Computed properties of PtCu6Ga (P-6m2)

PtCu6Ga was derived from AuCu6In (P-6m2) by replacing Au by Pt, then replacing In by Ga.

How was it computed?
We optimised the atoms and lattice with plane-wave r2SCAN in VASP, keeping the symmetry. For comparison we relaxed it with the machine-learned potential PET-OMat-S.

Computing times, on virtual CPUs of a shared AMD EPYC server
Method | k-points | One run
r2SCAN (VASP) | 8×8×9 | not given
r2SCAN (GPAW) | 8×8×9 | 2.3 min on 8 CPUs
r2SCAN-L (VASP) | 8×8×9 | not given
PET-OMat-S | n/a | under 1 s on 1 CPU
One run is the wall time to compute the 8-atom cell from scratch, at fixed geometry with those k-points, plus any analysis of its bands, orbitals and charges, which differs between methods.

In a related crystal, the density of states at E_F still moved on a denser k-mesh. The density of states is a broadened average over interpolated bands, and can be 20% or more from the value at the Fermi level itself.

Where are the atoms?
The crystal is hexagonal, P-6m2 (No. 187), with a = 5.191 Å, c = 4.251 Å. Its sites are Cu 3j (0.1683, 0.3366, 0), 3k (0.0069, 0.5034, 1/2); Ga 1b (0, 0, 1/2); Pt 1e (2/3, 1/3, 0).

What does the calculation predict?
Property | Method and value
Formation energy (eV/atom) | r2SCAN gives −0.129, PET-OMat-S gives −0.113
Volume per atom (Å³) | r2SCAN gives 12.40, PET-OMat-S gives 12.79
Bulk modulus (GPa) | PET-OMat-S gives 144
Density of states at E_F (states/eV per atom) | r2SCAN gives 0.32

It has no band gap in r2SCAN.

What is known of its stability?
At 0 K, PET-OMat-S finds no imaginary vibration in a supercell of 64 atoms.